Relaxed structures from a DFT study of interstitial Zn in Te (P3121)

They can include metastable forms and reference structures, such as a clean host or a free molecule. Learned potentials proposed many of the starting structures, and made any amorphous part.

A periodic cell (Te54Zn), relaxed in r2SCAN+rVV10:
55
Lattice="-13.4167 0 0 -6.7084 -11.6192 0 -6.7084 3.8731 11.8911" pbc="T T T"
Te -18.534 -8.944 0.035
Te -14.063 -8.875 0.011
Te -7.343 -5.044 0.044
Te -9.545 -1.089 0.041
Te -5.08 -0.951 0.03
Te -0.685 -0.968 0.045
Te -14.367 -4.405 1.892
Te -3.428 0.549 1.937
Te -16.758 -7.861 2.031
Te -12.357 -7.723 2.033
Te -7.775 -7.711 1.997
Te -9.941 -3.912 1.971
Te -5.519 -3.909 1.958
Te -12.271 -0.001 2.028
Te -7.797 -0.008 2.03
Te -16.036 -2.335 2.689
Te -11.916 -10.244 3.939
Te -11.77 -2.936 3.897
Te -18.49 -6.749 3.977
Te -14.177 -6.696 3.994
Te -9.525 -6.645 3.954
Te -7.206 -2.876 3.961
Te -9.567 0.994 3.991
Te -13.998 1.053 3.977
Zn -16.253 -2.35 5.243
Te -11.801 -5.034 5.941
Te -18.475 -8.854 6.016
Te -14.12 -8.891 6.018
Te -9.54 -8.744 5.974
Te -20.677 -4.989 5.982
Te -16.21 -4.806 6.022
Te -9.589 -1.188 5.996
Te -13.918 -1.081 5.965
Te -18.361 -0.877 5.961
Te -12.259 -7.762 7.942
Te -9.994 -3.972 7.931
Te -18.851 -3.931 7.928
Te -16.684 -7.857 7.985
Te -21.137 -7.735 7.964
Te -14.381 -3.917 8.003
Te -7.826 -0.149 7.959
Te -16.633 0.177 7.991
Te -12.123 0.005 8.108
Te -16.208 -2.721 9.832
Te -22.939 -6.715 9.901
Te -18.478 -6.696 9.863
Te -14.008 -6.667 9.885
Te -11.771 -2.956 9.903
Te -20.692 -2.921 9.86
Te -9.563 0.852 9.944
Te -18.481 1.108 9.887
Te -13.918 1.055 10.001
Te -18.312 -1.105 11.801
Te -16.349 -4.792 11.876
Te -23.012 -1.407 11.869

A periodic cell (Te117Zn), relaxed in r2SCAN+rVV10:
118
Lattice="11.1806 11.6192 5.9455 -11.1806 11.6192 -5.9455 -6.7084 11.6192 11.8911" pbc="T T T"
Te -9.923 11.693 -3.887
Te -5.09 8.788 -1.97
Te -9.471 16.53 -2.002
Te -5.05 16.565 -1.978
Te -7.302 12.665 -1.947
Te -11.528 18.224 -0.088
Te -5.097 6.708 0.022
Te -0.564 6.685 0.001
Te -2.851 10.527 0.009
Te -9.514 14.462 0.023
Te -5.029 14.497 0.007
Te -0.577 14.458 -0.026
Te -7.206 18.351 0.005
Te -2.719 18.427 -0.019
Te -0.555 22.365 0.024
Te -7.289 10.582 0.054
Te -1.023 11.573 1.942
Te -3.205 15.551 1.937
Te -14.324 18.821 1.861
Te -9.88 19.322 1.942
Te 3.515 3.83 1.964
Te -1.007 3.874 2.006
Te -3.287 7.701 2.009
Te 1.272 7.684 1.95
Te 3.415 11.526 2.004
Te -5.517 11.649 2.013
Te -12.242 15.415 2.015
Te 1.225 15.352 1.981
Te -7.73 15.534 1.982
Te -0.926 19.398 1.99
Te -5.445 19.462 1.967
Te -3.362 23.284 2.024
Te 3.451 19.39 2.076
Te -0.508 8.709 3.938
Te -2.779 12.677 3.896
Te -7.327 12.778 3.921
Te -0.529 16.5 3.924
Te -4.979 16.66 3.864
Te -11.776 20.343 3.862
Te -7.276 20.446 3.934
Te -2.821 4.867 3.976
Te -5.048 8.645 4.035
Te 3.899 8.802 3.963
Te 1.611 12.614 3.953
Te 6.037 12.719 3.978
Te 3.83 16.53 3.962
Te -9.537 16.573 3.954
Te -2.783 20.439 3.953
Te 1.651 20.395 4.044
Te -5.138 24.317 4.005
Te -0.572 24.29 4.004
Te -13.966 22.233 5.849
Te 1.64 10.54 5.943
Te 6.101 10.629 5.944
Te -2.841 10.706 5.911
Te -7.374 10.77 5.937
Te -0.607 14.424 5.911
Te 3.824 14.442 5.94
Te -5.071 14.637 5.863
Te -11.807 18.328 5.906
Te -7.286 18.37 5.93
Te -2.785 18.362 5.922
Te -9.587 22.156 5.923
Te -7.378 26.003 5.947
Te -9.575 14.51 5.95
Te 8.282 14.549 6.02
Te 1.629 18.296 5.997
Te -5.103 22.203 5.963
Te -0.601 22.194 5.982
Te -2.819 26.017 5.966
Te 3.4 11.614 7.922
Te -1.039 11.665 7.882
Te -5.814 12.162 7.89
Te 1.173 15.449 7.909
Te -3.239 15.522 7.888
Te 5.563 15.493 7.949
Te -10.027 19.356 7.908
Te -5.498 19.373 7.917
Te -1.03 19.371 7.935
Te -7.807 23.177 7.906
Te -3.313 23.203 7.944
Te -5.57 27.021 7.92
Te -9.993 27.093 7.928
Te -7.839 15.592 7.959
Te 3.408 19.337 7.982
Te -12.222 23.245 7.978
Te 1.171 23.237 7.96
Te -4.711 9.404 8.565
Te -2.816 12.742 9.847
Te 1.61 12.639 9.896
Te -0.592 16.502 9.895
Te 3.748 16.496 9.921
Te -5.006 16.558 9.896
Te -7.3 20.382 9.901
Te -2.82 20.399 9.92
Te -9.611 24.22 9.889
Te -5.099 24.247 9.928
Te -0.629 24.278 9.935
Te -2.893 28.064 9.935
Te -7.279 28.181 9.903
Te -7.534 12.966 9.973
Te -9.622 16.632 9.95
Te 1.642 20.389 9.969
Zn -5.206 32.51 11.068
Te 6.089 18.071 11.844
Te -0.578 14.423 11.879
Te -5.005 14.487 11.884
Te -2.782 18.306 11.906
Te 1.622 18.283 11.935
Te -5.064 22.14 11.91
Te -0.613 22.181 11.913
Te -2.814 25.982 11.941
Te -5.061 30.115 11.988
Te 3.471 19.421 13.815
Te -1.012 19.362 13.884
Te 1.111 23.3 13.882
Te -1.07 27.119 13.887
Te 1.729 20.474 15.821

A periodic cell (Te54Zn, charge +2), relaxed in HSE06:
55
Lattice="-13.4167 0 0 -6.7084 -11.6192 0 -6.7084 3.8731 11.8911" pbc="T T T"
Te -9.556 -8.793 0.04
Te -7.298 -4.969 0.048
Te -11.766 -4.874 0.018
Te -5.038 -1.078 0.022
Te -0.644 -1.055 0.002
Te -18.328 -8.739 0.127
Zn -15.803 -9.788 0.289
Te -8.073 -0.037 1.949
Te -7.837 -7.772 2.019
Te -5.541 -3.912 2.017
Te -14.507 -3.815 1.997
Te -10.04 -3.832 2.005
Te -12.332 -0.052 2.004
Te -3.317 -0.006 2.002
Te -12.141 -7.552 2.124
Te -16.707 -7.562 2.166
Te -9.525 -6.769 3.992
Te -13.989 -6.606 3.983
Te -7.254 -2.933 3.977
Te -16.231 -2.835 3.96
Te -11.768 -2.834 3.967
Te -14.016 0.982 3.964
Te -9.673 0.987 4.004
Te -5.011 1.027 3.958
Te -18.521 -6.697 4.071
Te -14.083 -8.75 5.905
Te -9.608 -1.069 5.939
Te -18.464 -1.008 5.945
Te -22.925 -8.864 5.965
Te -18.5 -8.818 6.002
Te -20.682 -4.912 6
Te -16.238 -4.886 5.989
Te -11.766 -4.907 5.974
Te -14.031 -1.077 5.973
Te -21.123 -7.865 7.906
Te -16.716 -7.783 7.941
Te -12.363 -7.767 7.878
Te -10.027 -3.867 7.931
Te -18.927 -3.763 7.912
Te -16.702 0.004 7.922
Te -7.837 0.054 7.89
Te -14.501 -3.86 7.958
Te -12.265 -0.065 7.962
Te -20.664 -2.547 9.744
Te -23.053 -7.044 9.762
Te -18.416 -6.804 9.899
Te -13.994 -6.735 9.893
Te -16.218 -2.861 9.909
Te -11.696 -2.839 9.89
Te -13.976 0.925 9.928
Te -18.463 1.014 9.87
Te -9.54 1.051 9.884
Te -20.319 -4.559 11.757
Te -16.494 2.535 11.829
Te -9.519 -0.975 11.89

A periodic cell (Te54Zn, charge +1, net moment 1 μB), relaxed in HSE06:
55
Lattice="-13.4167 0 0 -6.7084 -11.6192 0 -6.7084 3.8731 11.8911" pbc="T T T"
Te -2.881 -4.91 0.011
Te -5.065 -1.008 0.035
Te -9.488 -8.787 0.082
Te -7.222 -4.936 0.062
Te -7.464 -7.953 1.857
Te -10.222 -3.763 1.943
Te -7.825 0.049 1.945
Te -16.64 -7.76 1.962
Te -14.597 -3.857 2.003
Te -5.503 -3.845 2.019
Te -12.256 -0.035 1.955
Te -3.329 0.011 2.011
Te -12.341 -7.572 2.174
Zn -10.886 -5.87 3.522
Te -18.344 -6.759 3.938
Te -7.251 -2.842 3.95
Te -11.936 -2.636 3.902
Te -9.547 1.041 3.913
Te -14.242 -6.707 3.992
Te -16.262 -2.841 3.992
Te -13.945 0.942 3.961
Te -5.04 1.04 3.961
Te -8.688 -7.022 4.207
Te -11.911 -4.785 5.835
Te -9.565 -0.987 5.928
Te -18.446 -8.769 5.975
Te -14.132 -8.782 5.956
Te -16.317 -4.885 6.014
Te -20.513 -4.799 6.027
Te -13.976 -1.072 5.984
Te -5.079 -1.005 5.956
Te -22.888 -9.036 6.091
Te -12.37 -7.72 7.889
Te -10.007 -3.875 7.862
Te -7.849 0.031 7.924
Te -21.158 -7.855 7.993
Te -16.751 -7.717 7.98
Te -14.543 -3.875 7.989
Te -18.896 -3.761 8.046
Te -16.768 0.002 7.969
Te -12.224 -0.002 7.96
Te -22.993 -6.777 9.801
Te -11.711 -2.876 9.837
Te -18.491 -6.695 9.931
Te -14.04 -6.74 9.889
Te -20.81 -2.887 9.89
Te -18.552 1.022 9.88
Te -13.945 0.957 9.94
Te -9.553 1.027 9.894
Te -16.152 -2.859 9.992
Te -20.903 -4.997 11.724
Te -25.134 -4.927 11.829
Te -18.661 -1.028 11.847
Te -16.27 2.899 11.838
Te -7.341 2.813 11.885

A periodic cell (Te54Zn), relaxed in HSE06:
55
Lattice="-13.4167 0 0 -6.7084 -11.6192 0 -6.7084 3.8731 11.8911" pbc="T T T"
Te -7.532 -5.048 0.001
Te -13.787 -0.996 0.025
Te -9.662 -0.862 0.084
Te -16.714 -7.719 1.929
Te -5.712 -3.966 1.885
Te -7.866 -7.784 1.978
Te -12.273 -7.731 1.951
Te -14.474 -3.871 2.016
Te -10.081 -3.884 1.965
Te -7.757 0.042 1.957
Te -3.327 -0.021 1.967
Te -12.159 0.127 2.034
Te -18.463 -6.803 3.899
Te -9.581 -6.776 3.927
Te -13.982 -6.714 3.911
Te -16.39 -2.975 3.855
Te -7.364 -2.977 3.878
Te -11.815 -2.804 3.898
Te -14.078 1.026 3.864
Te -5.063 0.976 3.903
Te -9.406 1.133 3.909
Te -5.115 -1.125 5.848
Te -14.019 -1.033 5.771
Te -9.608 -8.819 5.949
Te -13.941 -8.748 5.933
Te -7.361 -4.973 5.897
Te -16.271 -4.934 5.899
Te -11.818 -4.839 5.91
Te -9.423 -0.92 5.906
Te -18.487 -8.746 6.002
Zn -11.834 -0.084 6.687
Te -16.691 -0.14 7.823
Te -16.663 -7.708 7.931
Te -12.218 -7.691 7.907
Te -18.993 -3.91 7.851
Te -14.53 -3.876 7.887
Te -10.083 -3.801 7.898
Te -7.477 0.008 7.918
Te -21.323 -7.79 7.956
Te -11.918 0.627 9.131
Te -16.299 -2.955 9.841
Te -20.673 -2.893 9.835
Te -18.397 0.908 9.803
Te -22.992 -6.663 9.894
Te -18.42 -6.735 9.854
Te -13.945 -6.724 9.875
Te -11.742 -2.808 9.908
Te -14.552 0.846 9.932
Te -8.969 1.077 9.964
Te -11.711 2.836 11.845
Te -16.298 -4.968 11.873
Te -20.724 -4.901 11.852
Te -11.788 -4.887 11.852
Te -18.517 -1.078 11.875
Te -22.817 -1.026 11.873

A periodic cell (Te54Zn, charge +2), relaxed in DD-RSH-CAM:
55
Lattice="-13.4167 0 0 -6.7084 -11.6192 0 -6.7084 3.8731 11.8911" pbc="T T T"
Te -9.565 -8.814 0.04
Te -7.31 -4.989 0.044
Te -11.778 -4.897 0.018
Te -5.053 -1.097 0.022
Te -0.656 -1.073 0.003
Te -18.371 -8.746 0.134
Zn -15.806 -9.792 0.299
Te -7.824 -7.766 2.026
Te -5.523 -3.908 2.018
Te -14.487 -3.815 1.996
Te -10.017 -3.834 2.003
Te -12.313 -0.05 2.008
Te -8.038 -0.06 1.969
Te -3.297 -0.004 2.005
Te -12.109 -7.548 2.132
Te -16.699 -7.562 2.173
Te -9.537 -6.748 4.001
Te -13.999 -6.585 3.979
Te -7.264 -2.92 3.979
Te -16.241 -2.814 3.958
Te -11.777 -2.814 3.963
Te -14.027 1.006 3.964
Te -9.675 1.002 4.006
Te -5.019 1.045 3.962
Te -18.538 -6.672 4.073
Te -14.095 -8.771 5.9
Te -9.628 -1.094 5.934
Te -18.476 -1.032 5.944
Te -22.944 -8.892 5.964
Te -18.511 -8.838 5.999
Te -20.694 -4.936 6.003
Te -16.25 -4.907 5.99
Te -11.777 -4.928 5.976
Te -14.043 -1.098 5.971
Te -21.096 -7.865 7.898
Te -16.69 -7.784 7.942
Te -12.348 -7.772 7.874
Te -10.008 -3.86 7.932
Te -18.9 -3.763 7.914
Te -16.678 0.005 7.922
Te -7.819 0.057 7.886
Te -14.478 -3.86 7.959
Te -12.243 -0.058 7.961
Te -23.053 -7.032 9.743
Te -20.668 -2.524 9.736
Te -18.42 -6.789 9.894
Te -14.001 -6.717 9.893
Te -16.227 -2.842 9.907
Te -11.706 -2.816 9.886
Te -13.986 0.945 9.926
Te -18.478 1.029 9.87
Te -9.551 1.074 9.887
Te -20.302 -4.557 11.752
Te -16.497 2.517 11.831
Te -9.534 -0.995 11.885

A periodic cell (Te54Zn, charge +1, net moment 1 μB), relaxed in DD-RSH-CAM:
55
Lattice="-13.4167 0 0 -6.7084 -11.6192 0 -6.7084 3.8731 11.8911" pbc="T T T"
Te -2.893 -4.934 0.014
Te -5.082 -1.035 0.036
Te -9.494 -8.815 0.089
Te -7.241 -4.949 0.06
Te -7.426 -7.954 1.858
Te -10.185 -3.739 1.94
Te -7.804 0.052 1.941
Te -16.622 -7.755 1.974
Te -14.569 -3.845 2.002
Te -5.483 -3.838 2.022
Te -12.233 -0.028 1.958
Te -3.302 0.012 2.016
Te -12.35 -7.62 2.112
Zn -10.913 -5.863 3.504
Te -18.354 -6.74 3.941
Te -11.933 -2.616 3.907
Te -9.552 1.055 3.915
Te -14.239 -6.701 3.965
Te -16.268 -2.821 3.987
Te -7.254 -2.816 3.951
Te -13.955 0.957 3.96
Te -5.048 1.052 3.965
Te -8.696 -7.028 4.216
Te -11.929 -4.802 5.845
Te -9.58 -1.014 5.932
Te -18.462 -8.796 5.984
Te -14.138 -8.809 5.954
Te -16.32 -4.911 6.006
Te -20.533 -4.821 6.039
Te -13.998 -1.089 5.979
Te -5.101 -1.035 5.954
Te -22.895 -9.071 6.107
Te -12.339 -7.715 7.902
Te -9.984 -3.855 7.886
Te -7.818 0.035 7.929
Te -21.107 -7.848 7.988
Te -16.715 -7.714 7.985
Te -14.519 -3.861 8.001
Te -18.874 -3.764 8.049
Te -16.749 0.002 7.976
Te -12.193 0.002 7.962
Te -22.998 -6.741 9.793
Te -11.728 -2.835 9.844
Te -18.499 -6.682 9.93
Te -14.063 -6.719 9.883
Te -20.807 -2.86 9.9
Te -13.952 0.984 9.938
Te -9.562 1.045 9.892
Te -18.573 1.05 9.882
Te -16.16 -2.843 9.999
Te -20.938 -5.031 11.722
Te -11.748 -4.945 11.816
Te -18.67 -1.042 11.842
Te -16.299 2.884 11.822
Te -7.362 2.791 11.881

A periodic cell (Te54Zn), relaxed in DD-RSH-CAM:
55
Lattice="-13.4167 0 0 -6.7084 -11.6192 0 -6.7084 3.8731 11.8911" pbc="T T T"
Te -7.539 -5.063 0.001
Te -13.799 -1.01 0.033
Te -9.67 -0.881 0.095
Te -16.687 -7.717 1.927
Te -5.675 -3.966 1.882
Te -7.842 -7.784 1.98
Te -12.249 -7.728 1.953
Te -14.448 -3.869 2.017
Te -10.056 -3.884 1.966
Te -7.723 0.046 1.964
Te -3.303 -0.016 1.98
Te -12.119 0.126 2.039
Te -16.416 -2.971 3.842
Te -18.478 -6.774 3.883
Te -9.592 -6.756 3.924
Te -13.992 -6.693 3.91
Te -7.374 -2.969 3.863
Te -11.834 -2.789 3.894
Te -14.087 1.037 3.863
Te -5.074 0.997 3.908
Te -9.406 1.148 3.907
Te -5.124 -1.154 5.849
Te -14.055 -1.058 5.776
Te -13.954 -8.767 5.933
Te -9.622 -8.837 5.949
Te -16.288 -4.952 5.897
Te -7.377 -4.991 5.893
Te -11.831 -4.86 5.909
Te -9.408 -0.958 5.888
Te -18.499 -8.74 6
Zn -11.833 -0.082 6.663
Te -16.671 -0.132 7.829
Te -16.634 -7.703 7.938
Te -12.193 -7.691 7.904
Te -18.97 -3.91 7.853
Te -14.503 -3.875 7.889
Te -10.059 -3.801 7.899
Te -7.449 0.008 7.918
Te -21.305 -7.782 7.958
Te -11.922 0.612 9.141
Te -20.684 -2.875 9.835
Te -16.306 -2.937 9.84
Te -18.409 0.93 9.809
Te -18.434 -6.722 9.851
Te -13.951 -6.702 9.868
Te -23.004 -6.647 9.895
Te -11.748 -2.791 9.912
Te -14.567 0.874 9.933
Te -8.985 1.096 9.964
Te -20.738 -4.92 11.85
Te -16.314 -4.987 11.874
Te -11.805 -4.908 11.85
Te -18.531 -1.1 11.879
Te -22.836 -1.047 11.885
Te -11.731 2.829 11.86

A periodic cell (Te54Zn, charge +2), relaxed in HSE06:
55
Lattice="-13.4167 0 0 -6.7084 -11.6192 0 -6.7084 3.8731 11.8911" pbc="T T T"
Te -7.288 -4.916 0.035
Te -5.072 -1.058 0
Te -12.269 -7.9 1.793
Te -7.681 -7.913 1.858
Te -16.792 -7.702 1.948
Te -14.568 -3.797 1.979
Te -10.305 -3.834 2.036
Te -5.548 -3.843 1.989
Te -12.272 -0.002 1.959
Te -3.32 -0.042 1.978
Te -7.772 0.059 1.964
Zn -11.319 -5.732 3.687
Te -13.866 -6.759 3.832
Te -18.473 -6.716 3.923
Te -7.262 -2.816 3.937
Te -13.984 0.995 3.932
Te -9.499 1.092 3.91
Te -16.269 -2.828 3.962
Te -11.979 -2.524 3.992
Te -5.018 0.967 3.953
Te -9.121 -7.056 4.116
Te -18.484 -8.775 5.936
Te -13.951 -8.788 5.948
Te -16.264 -4.906 5.946
Te -9.526 -0.92 5.928
Te -20.644 -4.824 5.966
Te -18.51 -1.063 5.96
Te -13.996 -1.013 5.967
Te -22.941 -9.089 6.101
Te -11.858 -4.561 6.061
Te -21.174 -7.839 7.948
Te -16.742 -7.741 7.9
Te -12.261 -7.705 7.907
Te -18.936 -3.822 7.938
Te -7.786 0.09 7.907
Te -14.605 -3.843 7.974
Te -9.94 -3.729 7.972
Te -16.775 -0.034 7.984
Te -12.222 0.025 7.953
Te -22.909 -6.749 9.845
Te -20.719 -2.813 9.848
Te -18.453 -6.757 9.862
Te -13.983 -6.719 9.862
Te -11.738 -2.757 9.891
Te -13.967 0.978 9.919
Te -18.516 1.065 9.902
Te -9.528 1.072 9.878
Te -16.275 -2.882 9.953
Te -20.799 -4.95 11.773
Te -18.651 -0.994 11.839
Te -16.253 -5.024 11.874
Te -11.793 -4.859 11.856
Te -9.557 -0.986 11.886
Te -7.317 2.831 11.866
Te -16.224 2.911 11.884

A periodic cell (Te54Zn), relaxed in DD-RSH-CAM:
55
Lattice="-13.4167 0 0 -6.7084 -11.6192 0 -6.7084 3.8731 11.8911" pbc="T T T"
Te -5.004 -1.096 0.007
Te -7.764 -7.755 1.813
Te -12.178 0.065 1.85
Te -16.663 -7.732 1.931
Te -10.167 -3.782 1.933
Te -7.687 0.005 1.941
Te -12.307 -7.718 2.026
Te -5.543 -3.914 1.958
Te -14.532 -3.836 1.959
Te -3.264 -0.028 2.002
Zn -9.711 -6.311 2.762
Te -13.923 1.203 3.821
Te -18.432 -6.713 3.888
Te -14.073 -6.628 3.94
Te -7.287 -2.919 3.922
Te -16.269 -2.819 3.925
Te -11.917 -2.457 3.864
Te -9.47 1.059 3.859
Te -4.944 0.991 3.996
Te -10.211 -6.769 5.251
Te -13.931 -0.928 5.848
Te -18.372 -8.807 5.898
Te -14.054 -8.763 5.913
Te -16.253 -4.92 5.93
Te -12.067 -4.443 5.905
Te -9.516 -1.013 5.893
Te -20.709 -4.99 5.996
Te -18.513 -1.165 5.975
Te -22.536 -9.194 6.058
Te -10.079 -3.758 7.849
Te -20.91 -7.823 7.947
Te -16.643 -7.752 7.903
Te -12.316 -7.732 7.884
Te -18.915 -3.917 7.912
Te -14.545 -3.8 7.94
Te -12.169 0.008 7.892
Te -7.771 0.003 7.888
Te -16.808 -0.259 8.027
Te -22.764 -6.722 9.794
Te -20.714 -2.846 9.83
Te -18.382 -6.731 9.874
Te -13.992 -6.703 9.865
Te -16.321 -2.928 9.929
Te -11.734 -2.802 9.888
Te -18.51 0.997 9.872
Te -13.905 1 9.872
Te -9.509 1.035 9.858
Te -25.039 -4.974 11.812
Te -20.68 -4.919 11.848
Te -7.284 2.824 11.833
Te -16.088 2.876 11.803
Te -16.252 -5.062 11.853
Te -13.991 -1.115 11.868
Te -9.547 -1.074 11.866
Te -18.65 -1.047 11.868

A periodic cell (Te54Zn, charge +2), relaxed in r2SCAN+rVV10:
55
Lattice="-13.4167 0 0 -6.7084 -11.6192 0 -6.7084 3.8731 11.8911" pbc="T T T"
Te -7.319 -4.934 0.034
Te -5.095 -1.089 0.002
Te -12.227 -7.89 1.782
Te -7.638 -7.915 1.856
Te -16.762 -7.706 1.95
Te -14.553 -3.8 1.989
Te -5.523 -3.838 1.996
Te -12.234 -0.004 1.966
Te -3.294 -0.04 1.987
Te -7.748 0.052 1.971
Te -10.263 -3.848 2.054
Zn -11.331 -5.727 3.677
Te -13.883 -6.716 3.817
Te -18.471 -6.685 3.911
Te -7.289 -2.795 3.929
Te -13.991 1.02 3.924
Te -9.503 1.115 3.917
Te -16.285 -2.791 3.967
Te -11.982 -2.51 3.999
Te -5.033 0.996 3.955
Te -9.145 -7.043 4.111
Te -18.498 -8.803 5.932
Te -13.968 -8.807 5.946
Te -16.275 -4.942 5.936
Te -9.546 -0.962 5.934
Te -20.668 -4.862 5.97
Te -5.126 -1.092 5.96
Te -14.025 -1.036 5.965
Te -22.966 -9.113 6.101
Te -11.843 -4.617 6.072
Te -21.133 -7.817 7.932
Te -16.711 -7.738 7.906
Te -12.23 -7.696 7.9
Te -18.898 -3.829 7.935
Te -7.756 0.084 7.914
Te -14.582 -3.838 7.98
Te -9.902 -3.741 7.991
Te -16.756 -0.035 7.998
Te -12.187 0.03 7.957
Te -22.916 -6.715 9.827
Te -20.726 -2.784 9.846
Te -18.464 -6.723 9.858
Te -13.989 -6.689 9.854
Te -11.763 -2.713 9.888
Te -13.981 1.013 9.91
Te -18.535 1.106 9.907
Te -9.541 1.101 9.875
Te -16.278 -2.845 9.955
Te -20.812 -4.985 11.778
Te -11.82 -4.889 11.85
Te -18.666 -1.015 11.839
Te -16.264 -5.055 11.875
Te -9.583 -1.019 11.886
Te -7.334 2.792 11.868
Te -16.242 2.883 11.877
